Relaxed structures: InGaS3

Biaxial strain was applied to InGaS3 in the (0001) plane. Positive strain is tensile. The atoms and the rest of the lattice relaxed, so that the only stress is the imposed one.

InGaS3 (R32), -0.8% biaxial strain in the (0001) plane, relaxed in PBEsol (VASP):
{"group": "R32", "cell": {"a": 6.314, "c": 17.148}, "sites": [["Ga", "6c", 0, 0, 0.1041], ["In", "6c", 0, 0, 0.3956], ["S", "9d", 0, 0.2829, 0], ["S", "9e", 0, 0.6829, 0.5]]}

InGaS3 (R32), +0.8% biaxial strain in the (0001) plane, relaxed in PBEsol (VASP):
{"group": "R32", "cell": {"a": 6.415, "c": 16.924}, "sites": [["Ga", "6c", 0, 0, 0.1048], ["In", "6c", 0, 0, 0.3944], ["S", "9d", 0, 0.2824, 0], ["S", "9e", 0, 0.6836, 0.5]]}

InGaS3 (R32), +1.6% biaxial strain in the (0001) plane, relaxed in PBEsol (VASP):
{"group": "R32", "cell": {"a": 6.466, "c": 16.815}, "sites": [["Ga", "6c", 0, 0, 0.1051], ["In", "6c", 0, 0, 0.3939], ["S", "9d", 0, 0.2822, 0], ["S", "9e", 0, 0.6839, 0.5]]}

InGaS3 (R32), +1.6% biaxial strain in the (0001) plane, other dimensions held, relaxed in PBEsol (VASP):
{"group": "R32", "cell": {"a": 6.466, "c": 17.047}, "sites": [["Ga", "6c", 0, 0, 0.1045], ["In", "6c", 0, 0, 0.3947], ["S", "9d", 0, 0.2825, 0], ["S", "9e", 0, 0.6839, 0.5]]}
